Relaxed structures: Zr2TiN3

In Zr2TiN3, every Ti atom was replaced by Nb or Hf. Each began in the structure of Zr2TiN3, and the atoms and the lattice relaxed within its symmetry.

Zr2TiN3 (Immm), relaxed in PBE (VASP):
{"group": "Immm", "cell": {"a": 3.18, "b": 4.505, "c": 9.526}, "sites": [["N", "2c", 0, 0, 0.5], ["N", "4i", 0, 0, 0.1604], ["Ti", "2b", 0, 0.5, 0.5], ["Zr", "4j", 0, 0.5, 0.1651]]}

Zr2TiN3 (Immm), relaxed in PBEsol (SIESTA):
{"group": "Immm", "cell": {"a": 3.153, "b": 4.474, "c": 9.452}, "sites": [["N", "2c", 0, 0, 0.5], ["N", "4i", 0, 0, 0.1593], ["Ti", "2b", 0, 0.5, 0.5], ["Zr", "4j", 0, 0.5, 0.1656]]}

Zr2NbN3 (Immm), relaxed in PBE (VASP):
{"group": "Immm", "cell": {"a": 3.203, "b": 4.532, "c": 9.645}, "sites": [["N", "2c", 0, 0, 0.5], ["N", "4i", 0, 0, 0.1675], ["Nb", "2b", 0, 0.5, 0.5], ["Zr", "4j", 0, 0.5, 0.1631]]}

Zr2HfN3 (Immm), relaxed in PBE (VASP):
{"group": "Immm", "cell": {"a": 3.235, "b": 4.572, "c": 9.721}, "sites": [["Hf", "2b", 0, 0.5, 0.5], ["N", "2c", 0, 0, 0.5], ["N", "4i", 0, 0, 0.1608], ["Zr", "4j", 0, 0.5, 0.1683]]}

Zr2HfN3 (Immm), relaxed in PBEsol (SIESTA):
{"group": "Immm", "cell": {"a": 3.212, "b": 4.54, "c": 9.648}, "sites": [["Hf", "2b", 0, 0.5, 0.5], ["N", "2c", 0, 0, 0.5], ["N", "4i", 0, 0, 0.1613], ["Zr", "4j", 0, 0.5, 0.1681]]}

Zr2HfN3 (Immm), held on the lattice of Zr2TiN3, relaxed in PBE (VASP):
{"group": "Immm", "cell": {"a": 3.18, "b": 4.505, "c": 9.526}, "sites": [["Hf", "2b", 0, 0.5, 0.5], ["N", "2c", 0, 0, 0.5], ["N", "4i", 0, 0, 0.1615], ["Zr", "4j", 0, 0.5, 0.1682]]}
